Relaxed structures: Al2GeSiO7

Films of Al2GeSiO7 with (010) faces were cut to different thicknesses. Each has the bulk's composition, and bare surfaces. Indices refer to the conventional cell of the ordered crystal (Cm). The in-plane lattice was held at the bulk's, and all atoms relaxed.

Al2GeSiO7 (Cm), relaxed in r2SCAN+D3(BJ)-ATM:
{"group": "Cm", "cell": {"a": 6.331, "b": 7.798, "c": 4.908, "beta": 109.73}, "sites": [["Al", "4b", 0.0411, 0.3096, 0.9627], ["Ge", "2a", 0.2458, 0.5, 0.5859], ["O", "2a", 0.023, 0, 0.5916], ["O", "2a", 0.0888, 0.5, 0.208], ["O", "2a", 0.442, 0, 0.6868], ["O", "4b", 0.1878, 0.1706, 0.2363], ["O", "4b", 0.2738, 0.3116, 0.808], ["Si", "2a", 0.195, 0, 0.4138]]}

The (010) surface of Al2GeSiO7 (Cm), 3.9 Å film, relaxed in r2SCAN+D3(BJ)-ATM (doubtful: the cell's symmetry or starting geometry may have kept it from a lower structure):
11
Lattice="4.9078 -0.0078 0 -2.1276 5.9626 0 0 0 15.9903" pbc="T T F"
O -0.846 4.632 6.553
O 3.556 1.346 6.676
Al 4.897 0.014 6.779
O 1.148 0.684 7.995
Si 2.561 1.647 7.995
O 1.524 2.959 7.995
Ge 0.184 4.252 7.995
O 1.693 5.253 7.995
Al 4.897 0.014 9.211
O 3.556 1.346 9.315
O -0.846 4.632 9.438

The (010) surface of Al2GeSiO7 (Cm), 7.8 Å film, relaxed in r2SCAN+D3(BJ)-ATM:
22
Lattice="4.9078 -0.0078 0 -2.1276 5.9626 0 0 0 19.9078" pbc="T T F"
O -0.861 4.77 6.535
O 3.433 1.104 6.579
Al 4.859 0.042 6.965
O 1.347 2.936 7.134
Si 2.376 1.735 7.686
Ge 0.335 4.283 7.736
O 1.122 0.706 8.153
O 1.817 5.203 8.262
O 3.236 2.013 8.993
O -0.539 4.288 9.329
Al -1.833 5.674 9.593
Al -0.769 2.692 10.315
O 0.525 1.306 10.579
O 2.172 4.994 10.914
O 2.881 2.221 11.646
O 0.058 3.687 11.754
Ge 1.399 1.301 12.172
Si 1.312 4.716 12.222
O 0.283 5.917 12.774
Al 3.796 3.024 12.942
O 2.369 4.085 13.329
O 0.202 1.788 13.373

The (010) surface of Al2GeSiO7 (Cm), 11.8 Å film, relaxed in r2SCAN+D3(BJ)-ATM:
33
Lattice="4.9078 -0.0078 0 -2.1276 5.9626 0 0 0 23.8253" pbc="T T F"
O -0.839 4.799 6.513
O 3.494 1.253 6.665
Al -0.023 0.113 6.933
O 1.327 2.928 7.126
Si 2.366 1.782 7.748
Ge 0.351 4.291 7.72
O 1.153 0.686 8.141
O 1.824 5.237 8.176
O 3.03 2.073 9.163
O -0.482 4.264 9.336
Al -1.802 5.64 9.527
Al -0.879 2.754 10.416
O 0.357 1.299 10.487
O 2.197 4.674 10.646
Ge 1.425 1.454 11.913
O 2.959 2.359 11.913
O 0.284 3.332 11.913
Si 1.237 4.718 11.913
O 0.037 5.811 11.913
O 2.197 4.674 13.18
O 0.357 1.299 13.338
Al -0.879 2.754 13.41
Al -1.802 5.64 14.298
O -0.482 4.264 14.489
O 3.03 2.073 14.662
O 1.824 5.237 15.649
O 1.153 0.686 15.684
Si 2.366 1.782 16.077
Ge 0.351 4.291 16.106
O 1.327 2.928 16.699
Al -0.023 0.113 16.892
O 3.494 1.253 17.16
O -0.839 4.799 17.312
